Relaxed structures: V2HfTa2C5

One point defect at a time was put into V2HfTa2C5: C vacancy (next to 6 Ta); V vacancy (site 1 of 2); Hf vacancy. The perfect cell has 40 atoms. Its lattice was held, and the atoms relaxed.

A neutral C vacancy (next to 6 Ta) in V2HfTa2C5 (R3m), 40-atom cell, relaxed in r2SCAN:
{"group": "R3m", "cell": {"a": 6.224, "c": 37.611}, "sites": [["C", "3a", 0, 0, 0.0006], ["C", "3a", 0, 0, 0.1986], ["C", "3a", 0, 0, 0.3976], ["C", "3a", 0, 0, 0.6064], ["C", "9b", 0.0007, 0.5004, 0.1997], ["C", "9b", 0.0009, 0.5004, 0.0012], ["C", "9b", 0.0016, 0.5008, 0.6062], ["C", "9b", 0.167, 0.3339, 0.1305], ["C", "9b", 0.1671, 0.3342, 0.7295], ["Hf", "3a", 0, 0, 0.9024], ["Hf", "9b", 0.1668, 0.3337, 0.2369], ["Ta", "3a", 0, 0, 0.0977], ["Ta", "3a", 0, 0, 0.4982], ["Ta", "9b", 0.0042, 0.5021, 0.0955], ["Ta", "9b", 0.1682, 0.3363, 0.8322], ["V", "3a", 0, 0, 0.3065], ["V", "3a", 0, 0, 0.6954], ["V", "9b", 0.0215, 0.5108, 0.6977], ["V", "9b", 0.1717, 0.3433, 0.6372]]}

A neutral C vacancy (next to 6 Ta) in V2HfTa2C5 (R3m), 40-atom cell, relaxed in PBEsol:
{"group": "R3m", "cell": {"a": 6.186, "c": 37.379}, "sites": [["C", "3a", 0, 0, 0.0006], ["C", "3a", 0, 0, 0.1987], ["C", "3a", 0, 0, 0.3969], ["C", "3a", 0, 0, 0.6068], ["C", "9b", 0.0003, 0.5001, 0.1997], ["C", "9b", 0.0006, 0.5003, 0.0011], ["C", "9b", 0.0007, 0.5003, 0.6065], ["C", "9b", 0.1668, 0.3337, 0.7291], ["C", "9b", 0.1669, 0.3339, 0.1304], ["Hf", "3a", 0, 0, 0.9027], ["Hf", "9b", 0.1668, 0.3336, 0.2368], ["Ta", "3a", 0, 0, 0.0973], ["Ta", "3a", 0, 0, 0.4982], ["Ta", "9b", 0.0041, 0.502, 0.0954], ["Ta", "9b", 0.1685, 0.3369, 0.8322], ["V", "3a", 0, 0, 0.3062], ["V", "3a", 0, 0, 0.6962], ["V", "9b", 0.0196, 0.5098, 0.6977], ["V", "9b", 0.1706, 0.3412, 0.6374]]}

A neutral C vacancy (next to 6 Ta) in V2HfTa2C5 (R3m), 40-atom cell, relaxed in r2SCAN+SOC:
{"group": "R3m", "cell": {"a": 6.222, "c": 37.602}, "sites": [["C", "3a", 0, 0, 0.1024], ["C", "3a", 0, 0, 0.3013], ["C", "3a", 0, 0, 0.4994], ["C", "3a", 0, 0, 0.8937], ["C", "9b", 0.0006, 0.5003, 0.7028], ["C", "9b", 0.0007, 0.5004, 0.1038], ["C", "9b", 0.167, 0.334, 0.6337], ["C", "9b", 0.1671, 0.3343, 0.8321], ["C", "9b", 0.1675, 0.3349, 0.2272], ["Hf", "3a", 0, 0, 0.5976], ["Hf", "9b", 0.0003, 0.5002, 0.5965], ["Ta", "3a", 0, 0, 0.0018], ["Ta", "3a", 0, 0, 0.4022], ["Ta", "9b", 0.0031, 0.5016, 0.0012], ["Ta", "9b", 0.1687, 0.3375, 0.7378], ["V", "3a", 0, 0, 0.1935], ["V", "3a", 0, 0, 0.8046], ["V", "9b", 0.01, 0.505, 0.1962], ["V", "9b", 0.1774, 0.3548, 0.1356]]}

A neutral V vacancy (site 1 of 2) in V2HfTa2C5 (R3m), 40-atom cell, relaxed in r2SCAN:
{"group": "R3m", "cell": {"a": 6.224, "c": 37.611}, "sites": [["C", "3a", 0, 0, 0.0012], ["C", "3a", 0, 0, 0.1995], ["C", "3a", 0, 0, 0.3953], ["C", "3a", 0, 0, 0.607], ["C", "3a", 0, 0, 0.7969], ["C", "9b", 0.0055, 0.5028, 0.0011], ["C", "9b", 0.167, 0.3341, 0.5331], ["C", "9b", 0.1675, 0.3349, 0.1307], ["C", "9b", 0.1683, 0.3366, 0.9398], ["C", "9b", 0.1705, 0.341, 0.7302], ["Hf", "3a", 0, 0, 0.9052], ["Hf", "9b", 0.167, 0.334, 0.2369], ["Ta", "3a", 0, 0, 0.096], ["Ta", "3a", 0, 0, 0.4985], ["Ta", "9b", 0.0007, 0.5003, 0.4989], ["Ta", "9b", 0.1696, 0.3391, 0.4275], ["V", "3a", 0, 0, 0.3016], ["V", "9b", 0.0137, 0.5069, 0.3061], ["V", "9b", 0.1722, 0.3445, 0.0297]]}

A neutral V vacancy (site 1 of 2) in V2HfTa2C5 (R3m), 40-atom cell, relaxed in PBEsol:
{"group": "R3m", "cell": {"a": 6.186, "c": 37.379}, "sites": [["C", "3a", 0, 0, 0.001], ["C", "3a", 0, 0, 0.1996], ["C", "3a", 0, 0, 0.395], ["C", "3a", 0, 0, 0.6072], ["C", "3a", 0, 0, 0.7968], ["C", "9b", 0.0036, 0.5018, 0.0012], ["C", "9b", 0.167, 0.334, 0.5332], ["C", "9b", 0.1673, 0.3345, 0.1305], ["C", "9b", 0.1679, 0.3359, 0.9403], ["C", "9b", 0.1701, 0.3402, 0.7292], ["Hf", "3a", 0, 0, 0.9051], ["Hf", "9b", 0.1669, 0.3338, 0.237], ["Ta", "3a", 0, 0, 0.0962], ["Ta", "3a", 0, 0, 0.4984], ["Ta", "9b", 0.0007, 0.5003, 0.4988], ["Ta", "9b", 0.1692, 0.3384, 0.4276], ["V", "3a", 0, 0, 0.3023], ["V", "9b", 0.012, 0.506, 0.306], ["V", "9b", 0.1701, 0.3402, 0.0302]]}

A neutral V vacancy (site 1 of 2) in V2HfTa2C5 (R3m), 40-atom cell, relaxed in r2SCAN+SOC:
{"group": "R3m", "cell": {"a": 6.222, "c": 37.602}, "sites": [["C", "3a", 0, 0, 0.1047], ["C", "3a", 0, 0, 0.3005], ["C", "3a", 0, 0, 0.4988], ["C", "3a", 0, 0, 0.7031], ["C", "3a", 0, 0, 0.8931], ["C", "9b", 0.0007, 0.5004, 0.3002], ["C", "9b", 0.0016, 0.5008, 0.7026], ["C", "9b", 0.0031, 0.5016, 0.8935], ["C", "9b", 0.0076, 0.5038, 0.1031], ["C", "9b", 0.1694, 0.3388, 0.8323], ["Hf", "3a", 0, 0, 0.5948], ["Hf", "9b", 0.0007, 0.5004, 0.5964], ["Ta", "3a", 0, 0, 0.0014], ["Ta", "3a", 0, 0, 0.4041], ["Ta", "9b", 0.0057, 0.5029, 0.4058], ["Ta", "9b", 0.167, 0.334, 0.3344], ["V", "3a", 0, 0, 0.1984], ["V", "9b", 0.0115, 0.5058, 0.8036], ["V", "9b", 0.1735, 0.3469, 0.5273]]}

A neutral Hf vacancy in V2HfTa2C5 (R3m), 40-atom cell, relaxed in r2SCAN:
{"group": "R3m", "cell": {"a": 6.224, "c": 37.611}, "sites": [["C", "3a", 0, 0, 0.2002], ["C", "3a", 0, 0, 0.3959], ["C", "3a", 0, 0, 0.6059], ["C", "3a", 0, 0, 0.7976], ["C", "3a", 0, 0, 0.9996], ["C", "9b", 0.0007, 0.5004, 0.0013], ["C", "9b", 0.0008, 0.5004, 0.7973], ["C", "9b", 0.0019, 0.501, 0.607], ["C", "9b", 0.0055, 0.5027, 0.1979], ["C", "9b", 0.1667, 0.3334, 0.729], ["Hf", "9b", 0.0005, 0.5002, 0.9042], ["Ta", "3a", 0, 0, 0.0971], ["Ta", "3a", 0, 0, 0.498], ["Ta", "9b", 0.0062, 0.5031, 0.5005], ["Ta", "9b", 0.1677, 0.3355, 0.4284], ["V", "3a", 0, 0, 0.3094], ["V", "3a", 0, 0, 0.695], ["V", "9b", 0.0242, 0.5121, 0.6983], ["V", "9b", 0.1775, 0.355, 0.6352]]}

A neutral Hf vacancy in V2HfTa2C5 (R3m), 40-atom cell, relaxed in PBEsol:
{"group": "R3m", "cell": {"a": 6.186, "c": 37.379}, "sites": [["C", "3a", 0, 0, 0.2003], ["C", "3a", 0, 0, 0.3951], ["C", "3a", 0, 0, 0.6065], ["C", "3a", 0, 0, 0.7976], ["C", "3a", 0, 0, 0.9997], ["C", "9b", 0.0005, 0.5002, 0.3952], ["C", "9b", 0.0005, 0.5002, 0.7973], ["C", "9b", 0.0006, 0.5003, 0.0012], ["C", "9b", 0.0024, 0.5012, 0.6071], ["C", "9b", 0.0041, 0.502, 0.1984], ["Hf", "9b", 0.0002, 0.5001, 0.9041], ["Ta", "3a", 0, 0, 0.0967], ["Ta", "3a", 0, 0, 0.4981], ["Ta", "9b", 0.0052, 0.5026, 0.5003], ["Ta", "9b", 0.1676, 0.3353, 0.4285], ["V", "3a", 0, 0, 0.3088], ["V", "3a", 0, 0, 0.6955], ["V", "9b", 0.0226, 0.5113, 0.6982], ["V", "9b", 0.1762, 0.3523, 0.6356]]}

A neutral Hf vacancy in V2HfTa2C5 (R3m), 40-atom cell, relaxed in r2SCAN+SOC:
{"group": "R3m", "cell": {"a": 6.222, "c": 37.602}, "sites": [["C", "3a", 0, 0, 0.0004], ["C", "3a", 0, 0, 0.2023], ["C", "3a", 0, 0, 0.3941], ["C", "3a", 0, 0, 0.6041], ["C", "3a", 0, 0, 0.7998], ["C", "9b", 0.1667, 0.3333, 0.9377], ["C", "9b", 0.167, 0.334, 0.332], ["C", "9b", 0.1671, 0.3341, 0.536], ["C", "9b", 0.1676, 0.3351, 0.7264], ["C", "9b", 0.1694, 0.3388, 0.1354], ["Hf", "9b", 0.1669, 0.3338, 0.4292], ["Ta", "3a", 0, 0, 0.502], ["Ta", "3a", 0, 0, 0.9029], ["Ta", "9b", 0.0021, 0.5011, 0.9049], ["Ta", "9b", 0.1697, 0.3395, 0.8328], ["V", "3a", 0, 0, 0.305], ["V", "3a", 0, 0, 0.6906], ["V", "9b", 0.0216, 0.5108, 0.6982], ["V", "9b", 0.1787, 0.3575, 0.635]]}
